Relaxed structures from a DFT study of Au on Mg's site in MgO (Fm-3m)

They can include metastable forms and reference structures, such as a clean host or a free molecule. Learned potentials proposed many of the starting structures, and made any amorphous part.

A periodic cell (AuMg38O39, charge +1, atomic moments summing to 1.9 μB), relaxed in r2SCAN:
78
Lattice="-6.306 4.204 6.306 -6.306 -6.306 4.204 6.306 4.204 6.306" pbc="T T T"
O -2.095 -2.095 2.089
Mg -2.13 0 2.127
O 0.001 0.001 2.178
Mg -4.174 -4.177 4.198
O -4.202 -2.097 4.197
Mg -2.102 -2.099 4.197
Mg -4.202 0.001 4.204
O -2.101 0.001 4.206
Mg 0.001 0.005 4.246
O -4.209 2.109 4.208
Mg -2.099 2.1 4.202
O 0.001 2.101 4.205
Mg 2.101 2.1 4.203
Mg -6.305 -4.179 6.328
O -4.21 -4.214 6.293
O -6.305 -2.107 6.297
Mg -4.201 -2.107 6.297
O -2.101 -2.107 6.295
Mg -6.305 -0.05 6.309
O -4.203 -0.008 6.304
Mg -2.103 -0.007 6.304
O 0.001 -0.006 6.304
O -6.305 2.019 6.304
Mg -4.173 2.072 6.303
O -2.095 2.098 6.305
Mg 0.001 2.099 6.303
O 2.097 2.098 6.305
Mg -2.051 4.202 6.302
O -8.402 -2.108 8.402
Mg -6.305 -2.105 8.402
O -4.209 -2.108 8.402
Mg -2.13 -2.105 8.374
Mg -8.404 -0.005 8.404
O -6.304 -0.008 8.403
Mg -4.205 -0.005 8.404
O -2.094 -0.01 8.412
Mg 0.002 0.024 8.376
Mg -6.306 2.073 8.431
O -4.21 2.109 8.396
Mg -2.099 2.103 8.403
O 0 2.106 8.404
Mg 2.1 2.103 8.403
Mg -4.173 4.204 8.432
O -2.095 4.206 8.405
Mg 0.001 4.203 8.405
O 2.097 4.206 8.405
O -10.429 -2.104 10.505
O -6.305 -2.104 10.505
Mg -4.253 -2.104 10.506
O -2.181 -2.104 10.506
O -8.401 0 10.502
Mg -6.305 -0.001 10.504
O -4.209 0 10.502
Mg -2.131 0.027 10.504
O 0.001 0.078 10.503
O -6.304 2.104 10.504
Mg -4.2 2.105 10.503
O -2.1 2.107 10.503
Mg 0.002 2.148 10.498
O -4.203 4.205 10.512
Mg -2.103 4.205 10.51
O 0.001 4.205 10.51
O -2.094 6.313 10.514
Mg 0.001 6.278 10.479
Mg -8.405 -0.002 12.605
O -6.305 -0.003 12.601
Mg -4.205 -0.002 12.605
O -2.095 -0.01 12.599
Mg -6.305 2.093 12.561
O -4.203 2.097 12.601
Mg -2.102 2.097 12.603
Mg -4.201 4.198 12.61
O -2.101 4.196 12.61
Mg -2.131 6.276 12.609
O -6.305 2.097 14.63
Mg -4.174 2.099 14.681
O -4.208 4.194 14.718
Au -6.305 2.102 16.81

A periodic cell (AuMg38O39, charge +3), relaxed in r2SCAN:
78
Lattice="-6.306 4.204 6.306 -6.306 -6.306 4.204 6.306 4.204 6.306" pbc="T T T"
O 0 0 2.02
O -2.088 -2.088 2.082
Mg -2.162 0 2.157
Mg -4.142 -4.147 4.198
O -4.219 -2.102 4.199
Mg -2.104 -2.099 4.193
Mg -4.201 0.005 4.205
O -2.087 -0.001 4.201
O -4.216 2.116 4.216
Mg -2.099 2.1 4.203
O 0.001 2.081 4.201
Mg 2.101 2.1 4.202
Mg 0 0.007 4.287
O -4.216 -4.222 6.285
O -6.305 -2.126 6.282
Mg -4.201 -2.111 6.296
O -2.086 -2.105 6.3
Mg -6.306 -0.088 6.311
O -4.219 -0.004 6.302
Mg -2.104 -0.007 6.308
O 0.001 -0.022 6.325
Mg -4.142 2.041 6.304
O -2.101 2.113 6.307
Mg 0.001 2.102 6.305
O 2.103 2.112 6.306
O -6.306 2.178 6.302
Au -6.303 4.202 6.303
O 0.002 4.202 6.302
Mg 2.016 4.202 6.302
O 4.281 4.202 6.301
Mg -6.305 -4.155 6.361
Mg -2.162 -2.106 8.344
O -8.407 -2.108 8.416
Mg -6.305 -2.108 8.406
O -4.203 -2.109 8.416
Mg -8.405 -0.005 8.403
O -6.304 -0.003 8.382
Mg -4.204 -0.005 8.403
O -2.087 -0.018 8.42
Mg 0.002 0.057 8.353
O -4.216 2.116 8.389
Mg -2.1 2.103 8.404
O 0.001 2.101 8.425
Mg 2.102 2.104 8.404
O -2.102 4.207 8.391
Mg 0.001 4.206 8.402
O 2.103 4.207 8.391
Mg -6.305 2.042 8.454
Mg -4.142 4.204 8.462
Mg 0.001 6.254 10.446
O -10.582 -2.104 10.505
Mg -8.318 -2.103 10.505
O 0.001 -0.08 10.504
O -8.407 -0.014 10.5
Mg -6.305 -0.004 10.502
O -4.203 -0.015 10.501
Mg -2.162 0.057 10.504
O -6.305 2.12 10.483
Mg -4.2 2.105 10.5
O -2.086 2.101 10.505
Mg 0.001 2.187 10.496
O -4.219 4.203 10.506
Mg -2.104 4.208 10.511
O 0.001 4.225 10.525
O -2.088 6.32 10.521
Mg -6.305 2.092 12.522
Mg -8.405 -0.002 12.604
O -6.305 0.018 12.606
Mg -4.204 -0.002 12.605
O -2.088 -0.018 12.592
O -4.218 2.099 12.606
Mg -2.103 2.093 12.602
Mg -4.2 4.197 12.613
O -2.086 4.2 12.607
Mg -2.162 6.245 12.609
Mg -4.142 2.099 14.65
O -4.216 4.187 14.725
O -6.305 2.099 14.788

A periodic cell (AuMg38O39, charge -1), relaxed in r2SCAN:
78
Lattice="-6.306 4.204 6.306 -6.306 -6.306 4.204 6.306 4.204 6.306" pbc="T T T"
O -2.108 -2.097 2.091
Mg -2.104 0.002 2.087
O -0.004 0.002 2.328
Mg -4.218 -4.219 4.197
O -4.195 -2.084 4.192
Mg -2.115 -2.094 4.191
Mg -4.207 0.007 4.211
O -2.126 0.006 4.217
O -4.213 2.107 4.205
Mg -2.106 2.1 4.205
O -0.008 2.121 4.217
Mg 2.089 2.099 4.205
Mg -0.008 0.012 4.266
Mg -6.313 -4.22 6.286
O -4.213 -4.212 6.297
O -6.314 -2.101 6.308
Mg -4.207 -2.113 6.292
O -2.125 -2.111 6.284
Mg -6.313 -0.068 6.315
O -4.196 -0.021 6.31
Mg -2.115 -0.012 6.31
O -0.008 0.004 6.298
O -6.311 1.873 6.306
Mg -4.218 2.114 6.305
O -2.09 2.078 6.308
Mg -0.009 2.088 6.309
O 2.074 2.079 6.308
Mg 2.018 4.2 6.299
Au 6.284 4.201 6.301
O -8.395 -2.11 8.382
Mg -6.315 -2.112 8.391
O -4.232 -2.11 8.383
Mg -2.102 -2.107 8.414
Mg -8.412 -0.008 8.403
O -6.314 -0.02 8.424
Mg -4.217 -0.007 8.402
O -2.108 -0.009 8.411
Mg -0.007 -0.018 8.416
Mg -6.313 2.117 8.392
O -4.212 2.105 8.397
Mg -2.105 2.106 8.404
O -0.008 2.118 8.383
Mg 2.089 2.106 8.405
Mg -4.219 4.205 8.392
O -2.09 4.208 8.426
Mg -0.008 4.21 8.415
O 2.074 4.208 8.426
O -10.284 -2.104 10.506
Mg -8.347 -2.104 10.506
O -6.316 -2.104 10.505
O -2.354 -2.102 10.508
O -8.396 0.019 10.498
Mg -6.314 0.01 10.498
O -4.232 0.02 10.499
Mg -2.105 -0.013 10.502
O -0.003 0.225 10.5
O -6.315 2.094 10.508
Mg -4.208 2.111 10.496
O -2.125 2.116 10.498
Mg -0.007 2.166 10.493
O -4.193 4.209 10.524
Mg -2.113 4.21 10.516
O -0.008 4.2 10.5
O -2.109 6.311 10.513
Mg -0.007 6.318 10.521
Mg -6.313 2.087 12.541
Mg -8.412 -0.002 12.602
O -6.314 -0.023 12.59
Mg -4.217 -0.002 12.601
O -2.108 -0.009 12.601
O -4.194 2.092 12.588
Mg -2.113 2.091 12.598
Mg -4.207 4.192 12.616
O -2.124 4.185 12.615
Mg -2.103 6.315 12.611
O -6.31 2.096 14.478
Mg -4.218 2.097 14.721
O -4.212 4.198 14.715

A periodic cell (AuMg38O39, charge -3), relaxed in r2SCAN:
78
Lattice="-6.306 4.204 6.306 -6.306 -6.306 4.204 6.306 4.204 6.306" pbc="T T T"
Mg -2.059 0.004 2.028
O -2.111 -2.103 2.094
O 0.063 0.002 2.486
Mg -4.245 -4.252 4.19
Mg -2.113 -2.081 4.18
O -4.166 -2.05 4.186
Mg -4.196 0.021 4.214
O -2.126 0.013 4.233
O -4.194 2.102 4.198
Mg -2.099 2.095 4.203
O -0.013 2.137 4.247
Mg 2.086 2.1 4.215
Mg 0.001 0.025 4.33
Mg -6.306 -4.27 6.226
O -4.197 -4.211 6.298
O -6.317 -2.102 6.31
Mg -4.199 -2.126 6.283
O -2.125 -2.12 6.275
Mg -6.305 -0.115 6.329
O -4.17 -0.052 6.314
Mg -2.117 -0.025 6.324
O -0.011 0.005 6.31
O -6.247 1.74 6.302
Mg -4.241 2.142 6.306
O -2.079 2.062 6.312
Mg -0.019 2.07 6.325
O 2.035 2.051 6.315
Au 6.115 4.231 6.346
Mg -6.305 2.174 8.342
O -8.384 -2.113 8.365
Mg -6.325 -2.126 8.37
O -4.273 -2.117 8.353
Mg -8.406 -0.005 8.399
O -6.318 -0.043 8.438
Mg -4.218 -0.018 8.404
O -2.111 -0.005 8.406
O -4.196 2.1 8.398
Mg -2.1 2.104 8.408
Mg 2.087 2.115 8.402
O -0.013 2.152 8.364
Mg -4.246 4.208 8.355
O -2.083 4.213 8.437
Mg -0.019 4.226 8.43
O 2.04 4.216 8.447
Mg -2.058 -2.112 8.472
Mg 0.002 -0.074 8.464
O -10.197 -2.112 10.492
Mg -8.325 -2.104 10.504
O -6.348 -2.101 10.503
Mg -4.398 -2.106 10.502
O -2.583 -2.115 10.488
Mg -2.059 -0.071 10.498
O -8.387 0.033 10.495
Mg -6.324 0.029 10.483
O -4.268 0.044 10.492
O 0.061 0.381 10.476
O -6.317 2.085 10.514
Mg -4.2 2.118 10.484
O -2.128 2.132 10.49
Mg 0 2.227 10.475
Mg -2.116 4.224 10.527
O -0.011 4.205 10.49
O -2.11 6.308 10.507
O -4.166 4.214 10.561
Mg 0.003 6.359 10.574
Mg -6.306 2.068 12.5
Mg -8.408 0.002 12.603
O -6.318 -0.04 12.563
Mg -4.218 -0.004 12.591
O -2.113 -0.004 12.606
O -4.17 2.087 12.559
Mg -2.114 2.08 12.583
Mg -4.196 4.185 12.631
O -2.123 4.174 12.623
Mg -2.058 6.373 12.614
O -6.248 2.077 14.358
O -4.195 4.199 14.712
Mg -4.239 2.091 14.75

A periodic cell (AuMg38O39, charge -2, atomic moments summing to 0.8 μB), relaxed in r2SCAN:
78
Lattice="-6.306 4.204 6.306 -6.306 -6.306 4.204 6.306 4.204 6.306" pbc="T T T"
O -2.114 -2.102 2.093
Mg -2.081 0.002 2.065
O -0.003 0.004 2.423
Mg -4.239 -4.238 4.195
O -4.187 -2.073 4.189
Mg -2.117 -2.09 4.184
Mg -4.205 0.014 4.213
O -2.133 0.008 4.229
O -4.208 2.104 4.201
Mg -2.104 2.099 4.208
O -0.008 2.129 4.233
Mg 2.088 2.099 4.208
Mg -0.007 0.017 4.302
Mg -6.314 -4.243 6.263
O -4.208 -4.21 6.3
O -6.314 -2.105 6.314
Mg -4.205 -2.119 6.288
O -2.134 -2.114 6.272
Mg -6.314 -0.104 6.321
O -4.188 -0.033 6.312
Mg -2.117 -0.016 6.317
O -0.009 0.01 6.303
O -6.309 1.774 6.307
Mg -4.239 2.132 6.306
O -2.08 2.07 6.31
Mg -0.008 2.081 6.317
O 2.064 2.069 6.311
Au 6.284 4.201 6.302
O -8.386 -2.113 8.373
Mg -6.314 -2.12 8.385
O -4.242 -2.113 8.373
Mg -2.081 -2.108 8.436
Mg -8.411 -0.01 8.402
O -6.314 -0.036 8.433
Mg -4.218 -0.011 8.402
O -2.114 -0.003 8.408
Mg -0.008 -0.041 8.442
Mg -6.314 2.139 8.366
O -4.207 2.101 8.399
Mg -2.104 2.108 8.405
O -0.008 2.134 8.375
Mg 2.088 2.109 8.404
Mg -4.239 4.206 8.371
O -2.08 4.211 8.434
Mg -0.008 4.218 8.421
O 2.064 4.211 8.434
O -10.192 -2.104 10.505
Mg -8.312 -2.104 10.506
O -6.315 -2.104 10.505
Mg -4.319 -2.104 10.506
O -2.445 -2.103 10.506
O -8.385 0.028 10.497
Mg -6.313 0.016 10.49
O -4.242 0.029 10.497
Mg -2.081 -0.034 10.501
O -0.003 0.324 10.5
O -6.314 2.088 10.504
Mg -4.205 2.114 10.49
O -2.133 2.13 10.495
Mg -0.008 2.202 10.486
O -4.187 4.212 10.536
Mg -2.117 4.218 10.519
O -0.008 4.204 10.493
O -2.114 6.308 10.507
Mg -0.008 6.342 10.544
Mg -6.314 2.081 12.506
Mg -8.411 -0.001 12.599
O -6.315 -0.031 12.574
Mg -4.218 -0.001 12.599
O -2.114 -0.006 12.606
O -4.187 2.09 12.577
Mg -2.117 2.086 12.594
Mg -4.206 4.188 12.623
O -2.134 4.173 12.618
Mg -2.081 6.337 12.612
O -6.309 2.095 14.385
Mg -4.239 2.096 14.742
O -4.208 4.201 14.714

A periodic cell (AuMg38O39, atomic moments summing to 1 μB), relaxed in r2SCAN:
78
Lattice="-6.306 4.204 6.306 -6.306 -6.306 4.204 6.306 4.204 6.306" pbc="T T T"
O -2.104 -2.096 2.082
Mg -2.144 -0.002 2.076
O -0.002 -0.002 2.186
Mg -4.168 -4.222 4.194
O -4.199 -2.104 4.194
Mg -2.105 -2.095 4.19
Mg -4.204 0.001 4.205
O -2.108 -0.001 4.194
Mg -0.002 0 4.229
O -4.207 2.107 4.204
Mg -2.096 2.095 4.195
O -0.002 2.096 4.194
Mg 2.092 2.095 4.195
Mg -6.308 -4.196 6.304
O -4.207 -4.217 6.288
O -6.309 -2.107 6.286
Mg -4.204 -2.11 6.287
O -2.108 -2.108 6.298
Mg -6.309 -0.041 6.303
O -4.2 -0.006 6.299
Mg -2.106 -0.014 6.301
O -0.002 -0.016 6.3
O -6.308 1.99 6.298
Mg -4.168 2.113 6.298
O -2.07 2.071 6.3
Mg -0.002 2.08 6.299
O 2.066 2.072 6.301
O -8.377 -2.11 8.372
Mg -6.309 -2.108 8.381
O -4.24 -2.11 8.373
Mg -2.144 -2.107 8.416
Mg -8.403 -0.005 8.396
O -6.308 -0.005 8.399
Mg -4.214 -0.004 8.395
O -2.104 -0.012 8.409
Mg -0.002 0.006 8.391
Mg -6.308 2.088 8.407
O -4.207 2.107 8.389
Mg -2.097 2.099 8.402
O -0.002 2.099 8.399
Mg 2.092 2.099 8.403
Mg -4.166 4.202 8.382
O -2.071 4.205 8.426
Mg -0.003 4.202 8.418
O 2.067 4.205 8.425
O -10.255 -2.106 10.501
Mg -8.322 -2.106 10.501
O -6.309 -2.106 10.501
Mg -4.297 -2.105 10.502
O -2.361 -2.106 10.501
O -8.377 0.024 10.498
Mg -6.308 0.014 10.499
O -4.24 0.023 10.497
Mg -2.141 -0.018 10.5
O -0.003 0.103 10.5
O -6.308 2.11 10.498
Mg -4.205 2.109 10.496
O -2.111 2.1 10.499
Mg -0.002 2.135 10.496
O -4.203 4.202 10.501
Mg -2.107 4.205 10.511
O -0.002 4.201 10.513
O -2.104 6.312 10.511
Mg -0.002 6.29 10.494
Mg -8.403 0 12.603
O -6.308 -0.003 12.604
Mg -4.214 0.001 12.603
O -2.104 -0.013 12.594
Mg -6.308 2.094 12.569
O -4.202 2.096 12.603
Mg -2.107 2.094 12.593
Mg -4.206 4.19 12.608
O -2.111 4.199 12.605
Mg -2.142 6.317 12.604
O -6.308 2.096 14.612
Mg -4.166 2.097 14.722
O -4.207 4.192 14.716
Au -6.309 2.098 16.807

A periodic cell (AuMg38O39, charge +2, atomic moments summing to 0.9 μB), relaxed in r2SCAN:
78
Lattice="-6.306 4.204 6.306 -6.306 -6.306 4.204 6.306 4.204 6.306" pbc="T T T"
O -2.091 -2.092 2.089
Mg -2.125 0 2.161
O 0.001 0.001 2.207
Mg -4.162 -4.161 4.197
O -4.221 -2.105 4.196
Mg -2.106 -2.099 4.2
Mg -4.204 0.003 4.204
O -2.108 0.003 4.217
O -4.215 2.113 4.211
Mg -2.103 2.104 4.206
O 0.001 2.106 4.216
Mg 2.105 2.104 4.206
Mg 0.001 0.008 4.265
O -4.215 -4.218 6.29
O -6.305 -2.122 6.288
Mg -4.204 -2.109 6.297
O -2.108 -2.109 6.284
Mg -6.305 -0.06 6.31
O -4.221 -0.001 6.305
Mg -2.106 -0.006 6.301
O 0.001 0 6.303
Mg -4.161 2.055 6.304
O -2.109 2.114 6.308
Mg 0.001 2.103 6.303
O 2.111 2.114 6.308
O -6.305 2.15 6.305
O -4.27 4.202 6.302
O 0.001 4.202 6.302
Mg 2.041 4.202 6.302
O 4.273 4.202 6.302
Mg -6.305 -4.185 6.362
Mg -2.125 -2.105 8.34
Mg 0.001 0.021 8.347
O -8.415 -2.105 8.414
Mg -6.305 -2.104 8.406
O -4.195 -2.105 8.414
Mg -8.406 -0.004 8.404
O -6.305 0.002 8.391
Mg -4.204 -0.004 8.404
O -2.091 -0.013 8.412
O -4.213 2.112 8.396
Mg -2.1 2.102 8.403
O 0.001 2.096 8.417
Mg 2.102 2.102 8.403
O -2.109 4.204 8.393
Mg 0.001 4.202 8.402
O 2.111 4.204 8.393
Mg -6.305 2.077 8.461
Mg -4.179 4.204 8.467
Mg 0.001 6.284 10.445
Mg -8.345 -2.104 10.506
O 0.001 -0.051 10.502
O -8.415 -0.016 10.499
Mg -6.305 -0.005 10.505
O -4.195 -0.016 10.499
Mg -2.142 0.043 10.503
O -6.305 2.098 10.504
Mg -4.198 2.104 10.506
O -2.083 2.099 10.502
Mg 0.001 2.159 10.497
O -4.196 4.207 10.523
Mg -2.1 4.207 10.51
O 0.001 4.221 10.52
O -2.089 6.317 10.517
Mg -6.305 2.09 12.541
Mg -8.409 -0.006 12.601
O -6.305 -0.008 12.592
Mg -4.201 -0.006 12.601
O -2.089 -0.014 12.596
O -4.196 2.095 12.59
Mg -2.1 2.095 12.603
Mg -4.198 4.198 12.607
O -2.083 4.203 12.611
Mg -2.142 6.259 12.61
O -6.305 2.098 14.6
Mg -4.179 2.099 14.646
O -4.213 4.191 14.718
Au -6.305 2.102 16.81

A periodic cell (AuMg79O80, charge +1, atomic moments summing to 1.9 μB), relaxed in r2SCAN:
160
Lattice="-4.204 8.408 8.408 -8.408 8.408 -4.204 -4.204 -8.408 8.408" pbc="T T T"
O -4.204 4.204 -2.102
Mg -8.409 6.271 -2.068
O -6.316 6.314 -2.111
O -8.409 8.408 -2.018
Au 0 0 0
O -4.212 2.104 -0.001
Mg -2.136 2.137 -0.001
Mg -8.409 4.198 0.008
O -6.31 4.206 -0.001
Mg -4.212 4.211 -0.001
Mg -10.512 6.304 0.007
O -8.409 6.305 0.008
Mg -6.306 6.304 0.007
O -10.511 8.408 0.006
Mg -10.512 10.512 0.007
Mg -8.41 8.408 0.055
Mg -6.306 0 2.102
O -4.209 0 2.1
Mg -2.136 0 2.135
O -10.519 2.094 2.112
Mg -8.401 2.104 2.102
O -6.306 2.103 2.102
Mg -4.211 2.105 2.102
O -2.093 2.094 2.092
Mg -10.508 4.212 2.101
O -8.41 4.202 2.105
Mg -6.306 4.204 2.102
O -4.203 4.202 2.099
O -10.509 6.308 2.104
Mg -8.408 6.301 2.109
O -6.306 6.306 2.102
Mg -10.515 8.408 2.109
O -8.408 8.408 2.111
Mg -6.306 8.408 2.102
O -10.509 10.509 2.104
Mg -8.408 10.515 2.109
Mg -10.508 12.604 2.101
O -2.102 -4.204 4.204
Mg -6.299 -2.107 4.204
O -4.2 -2.101 4.2
O -10.426 0 4.204
Mg -8.353 0 4.206
O -6.297 0 4.204
Mg -4.208 0 4.209
Mg -10.476 2.137 4.205
O -8.4 2.103 4.205
Mg -6.299 2.107 4.204
O -4.2 2.101 4.2
O -10.509 4.212 4.205
Mg -8.4 4.211 4.205
O -6.303 4.206 4.205
Mg -4.203 4.198 4.196
O -2.102 4.204 4.204
Mg -10.506 6.313 4.205
O -8.404 6.307 4.208
Mg -6.306 6.304 4.197
O -4.203 6.305 4.196
O -10.509 8.408 4.205
Mg -8.413 8.408 4.2
O -6.304 8.408 4.199
Mg -10.506 10.503 4.205
O -8.404 10.509 4.208
O -10.509 12.604 4.205
Mg -6.307 -4.196 6.304
O -4.203 -4.196 6.305
Mg -8.401 -2.104 6.308
O -6.304 -2.1 6.305
Mg -4.203 -2.095 6.302
Mg -10.477 0 6.34
O -8.402 0 6.307
Mg -6.299 0 6.311
O -4.203 0 6.305
Mg -12.613 2.137 6.34
O -10.52 2.094 6.297
Mg -8.401 2.104 6.308
O -6.304 2.101 6.305
Mg -4.203 2.095 6.302
O -12.614 4.212 6.307
Mg -10.51 4.212 6.308
O -8.408 4.204 6.306
Mg -6.307 4.196 6.304
O -4.203 4.196 6.305
Mg -12.613 6.313 6.31
O -10.512 6.308 6.307
Mg -8.415 6.304 6.304
O -6.296 6.314 6.315
Mg -4.203 6.271 6.272
O -12.613 8.408 6.307
Mg -10.517 8.408 6.301
O -8.414 8.408 6.306
Mg -6.339 8.408 6.273
Mg -12.613 10.503 6.31
O -10.512 10.509 6.307
Mg -8.415 10.512 6.305
O -12.613 12.604 6.307
Mg -10.509 12.604 6.308
O -4.204 -6.221 8.408
O -6.308 -4.196 8.407
Mg -4.204 -4.147 8.408
O -8.412 -2.101 8.404
Mg -6.31 -2.095 8.407
O -4.204 -2.092 8.408
O -10.512 0 8.413
Mg -8.403 0 8.412
O -6.307 0 8.407
Mg -4.204 0 8.408
O -12.613 2.103 8.416
Mg -10.51 2.105 8.415
O -8.412 2.101 8.404
Mg -6.31 2.095 8.407
O -4.204 2.092 8.408
Mg -4.204 4.147 8.408
Mg -12.613 4.211 8.416
O -10.514 4.202 8.406
Mg -8.416 4.198 8.407
O -6.307 4.196 8.407
O -4.204 6.221 8.408
O -12.616 6.307 8.412
Mg -10.517 6.301 8.408
O -8.416 6.305 8.407
Mg -6.34 6.271 8.407
Mg -12.608 8.408 8.403
O -10.519 8.408 8.408
Mg -8.463 8.408 8.406
O -6.39 8.408 8.407
O -12.616 10.509 8.412
Mg -10.517 10.515 8.408
Mg -6.309 -4.196 10.511
Mg -8.408 -2.107 10.503
O -6.307 -2.1 10.508
O -8.408 0 10.501
Mg -6.301 0 10.503
O -10.51 2.103 10.51
Mg -8.408 2.107 10.503
O -6.307 2.101 10.508
O -12.614 4.206 10.513
Mg -10.51 4.204 10.51
O -8.406 4.206 10.507
Mg -6.308 4.196 10.511
O -14.723 6.314 10.52
Mg -12.605 6.304 10.51
O -10.51 6.306 10.51
Mg -8.415 6.304 10.51
O -6.297 6.314 10.5
Mg -14.681 8.408 10.477
O -12.607 8.408 10.512
Mg -6.304 -2.104 12.605
Mg -8.406 0 12.557
O -6.306 0 12.606
Mg -10.51 2.105 12.605
O -8.407 2.103 12.604
Mg -6.304 2.104 12.605
Mg -12.604 4.198 12.613
O -10.507 4.202 12.614
Mg -8.407 4.211 12.604
Mg -14.68 6.271 12.613
O -12.604 6.305 12.613
O -8.408 0 14.63
O -10.5 2.094 14.723
Mg -8.407 2.137 14.68

A periodic cell (AuMg79O80, charge +3), relaxed in r2SCAN:
160
Lattice="-4.204 8.408 8.408 -8.408 8.408 -4.204 -4.204 -8.408 8.408" pbc="T T T"
O -8.409 8.409 -2.183
O -4.204 4.204 -2.102
O -6.326 6.324 -2.123
Mg -8.408 6.242 -2.039
O -4.2 2.084 -0.002
Mg -2.165 2.167 0
Mg -8.41 4.193 0.013
O -6.313 4.207 -0.004
Mg -4.217 4.216 -0.002
Mg -10.515 6.301 0.013
O -8.409 6.325 -0.004
Mg -6.303 6.3 0.011
O -10.486 8.408 -0.007
Mg -10.515 10.516 0.013
Mg -8.411 8.408 0.105
Mg -6.306 0 2.102
O -4.195 0 2.077
O -10.531 2.084 2.122
Mg -8.397 2.109 2.099
O -6.306 2.101 2.102
Mg -4.215 2.109 2.105
O -2.081 2.084 2.081
Mg -10.504 4.218 2.099
O -8.412 4.202 2.109
Mg -6.306 4.204 2.102
O -4.2 4.202 2.095
O -10.506 6.308 2.106
Mg -8.408 6.3 2.118
O -6.306 6.308 2.102
Mg -10.517 8.409 2.119
O -8.404 8.408 2.126
Mg -6.306 8.408 2.102
O -10.505 10.509 2.106
Mg -8.407 10.517 2.118
Mg -10.504 12.599 2.099
Mg -2.163 0 2.163
O -2.102 -4.204 4.204
Mg -6.29 -2.108 4.204
O -4.193 -2.1 4.197
Au -12.609 0 4.206
O -10.591 0.001 4.205
Mg -8.302 0 4.206
O -6.282 0 4.2
Mg -4.206 0 4.214
O -8.412 2.084 4.206
Mg -6.29 2.109 4.204
O -4.194 2.101 4.197
Mg -10.447 2.167 4.204
O -10.529 4.201 4.206
Mg -8.395 4.216 4.207
O -6.299 4.207 4.208
Mg -4.201 4.193 4.191
O -2.102 4.204 4.204
Mg -10.505 6.322 4.208
O -8.401 6.308 4.215
Mg -6.308 6.3 4.193
O -4.202 6.325 4.208
O -10.504 8.408 4.211
Mg -8.418 8.408 4.202
O -6.281 8.408 4.213
Mg -10.505 10.495 4.208
O -8.401 10.509 4.214
O -10.529 12.616 4.206
Mg -4.204 6.242 6.243
Mg -6.367 8.409 6.244
Mg -6.309 -4.19 6.3
O -4.202 -4.207 6.325
Mg -8.395 -2.107 6.311
O -6.302 -2.1 6.302
Mg -4.2 -2.086 6.301
O -8.415 0 6.282
Mg -6.29 0 6.313
O -4.197 0 6.301
O -10.53 2.084 6.285
Mg -8.395 2.108 6.311
O -6.302 2.101 6.302
Mg -4.2 2.087 6.301
O -12.614 4.201 6.287
Mg -10.507 4.218 6.312
O -8.408 4.204 6.306
Mg -6.309 4.191 6.3
O -4.202 4.208 6.325
Mg -12.616 6.322 6.311
O -10.514 6.308 6.31
Mg -8.421 6.301 6.301
O -6.285 6.325 6.327
O -12.619 8.408 6.312
Mg -10.526 8.408 6.3
O -8.4 8.409 6.33
Mg -12.616 10.495 6.311
O -10.514 10.509 6.311
Mg -8.421 10.516 6.301
O -12.614 12.616 6.287
Mg -10.507 12.598 6.312
Mg -10.45 0 6.367
Mg -12.612 2.167 6.369
O -4.204 -6.387 8.408
O -6.287 -4.207 8.406
Mg -4.204 -4.095 8.408
O -8.415 -2.1 8.398
Mg -6.311 -2.086 8.404
O -4.204 -2.08 8.408
O -10.535 0 8.399
Mg -8.398 0 8.411
O -6.311 0 8.401
Mg -4.204 0 8.408
O -12.613 2.084 8.404
Mg -10.507 2.109 8.419
O -8.414 2.101 8.398
Mg -6.311 2.087 8.404
O -4.204 2.081 8.408
Mg -4.204 4.096 8.408
Mg -12.614 4.216 8.421
O -10.517 4.202 8.404
Mg -8.421 4.193 8.406
O -6.287 4.208 8.406
Mg -6.369 6.242 8.408
O -12.622 6.308 8.415
Mg -10.525 6.3 8.408
O -8.404 6.325 8.406
O -4.204 6.387 8.408
Mg -12.609 8.408 8.398
O -10.534 8.408 8.412
Mg -8.513 8.409 8.406
O -6.224 8.408 8.406
O -12.622 10.509 8.415
Mg -10.526 10.517 8.409
Mg -14.652 8.408 10.45
Mg -6.312 -4.19 10.513
Mg -8.408 -2.108 10.494
O -6.31 -2.101 10.506
O -8.412 0 10.486
Mg -6.299 0 10.494
O -10.51 2.101 10.51
Mg -8.408 2.109 10.494
O -6.31 2.101 10.506
O -12.616 4.207 10.517
Mg -10.51 4.204 10.51
O -8.403 4.207 10.503
Mg -6.312 4.19 10.513
O -14.735 6.325 10.53
Mg -12.601 6.3 10.508
O -10.51 6.308 10.51
Mg -8.418 6.3 10.513
O -6.285 6.325 10.49
O -12.621 8.408 10.535
Mg -8.405 0 12.507
Mg -6.301 -2.107 12.599
O -6.33 0 12.619
Mg -10.512 2.109 12.601
O -8.406 2.083 12.616
Mg -6.301 2.108 12.599
Mg -12.598 4.193 12.615
O -10.503 4.201 12.616
Mg -8.405 4.216 12.599
Mg -14.651 6.242 12.612
O -12.616 6.325 12.614
O -10.489 2.084 14.735
Mg -8.408 2.167 14.651
O -8.407 0 14.796
